Computed properties of YSc2Ni3 (P4/mmm)

The starting structure is a calculated one from the Alexandria database (agm005775877).

r2SCAN: meta-GGA DFT (our DFT code), gave the structure
HSE06: hybrid DFT (our DFT code), at the r2SCAN geometry
PBEsol: plane-wave DFT (our DFT code), relaxed for itself
PET-OMat-S: machine-learned potential, relaxed for itself

Computing times, on virtual CPUs of a shared AMD EPYC server
Method | k-points | One run
r2SCAN (our DFT code) | 12×12×4 | 48 s on 1 CPU
r2SCAN (VASP) | 12×12×4 | not given
PBEsol (our DFT code) | 12×12×4 | 32 s on 1 CPU
r2SCAN (our DFT code, second run) | 12×12×4 | 30 s on 1 CPU
HSE06 (our DFT code) | 11×11×4 | 43 s on 6 CPUs
HSE12s (our DFT code) | 11×11×4 | 52 s on 6 CPUs
PET-OMat-S | n/a | under 1 s on 1 CPU
PBEsol+DMFT (w2dynamics) | 12×12×4 | not given
One run is the wall time to compute the 6-atom cell from scratch, at fixed geometry with those k-points, plus any analysis of its bands, orbitals and charges, which differs between methods. DMFT's k-points and times are for primitive cells, which can have fewer atoms, and one run covers its bands and all the iterations of its loop.

The properties listed below are for a state with no moment on Ni. HSE06 tends to make a metal's bands too wide and its moments too large, so a GGA is often nearer to measurement. The density of states is a broadened average over interpolated bands, and can be 20% or more from the value at the Fermi level itself.

Property | r2SCAN | HSE06 | PBEsol | PET-OMat-S
Formation energy (eV/atom) | −0.421 | n/a | −0.442 | −0.449
Volume per atom (Å³) | 16.71 | n/a | 16.28 | 16.94
Bulk modulus (GPa) | n/a | n/a | 109 | 96
Density of states at E_F (states/eV per atom) | 0.65 | 0.54 | 0.67 | n/a
Shear modulus (GPa) | n/a | n/a | 43 | 36
Debye temperature from elasticity (K) | n/a | n/a | 353 | 325
Highest phonon at Γ (cm⁻¹) | n/a | n/a | 271 | 247

It has no band gap in r2SCAN. It has none in HSE06 or HSE12s either. Dynamical mean-field theory (PBEsol+DMFT in w2dynamics; U = 8.5 eV and J = 0.93 eV on Ni d) describes the paramagnet at 600 K. Such results depend on U and J. The paramagnet is a Fermi liquid. It has a mass enhancement of 1.2 and no large unscreened d moment.

At 0 K, PBEsol finds no imaginary vibration at the zone centre.

The crystal is tetragonal (P4/mmm). Its primitive cell in fractional coordinates:
a, b, c = 3.216, 3.216, 9.692 Å; α, β, γ = 90°, 90°, 90°
Sc 0 0 0.3405
Sc 0 0 0.6595
Ni 0.5 0.5 0.5
Ni 0.5 0.5 0.1921
Ni 0.5 0.5 0.8079
Y 0 0 0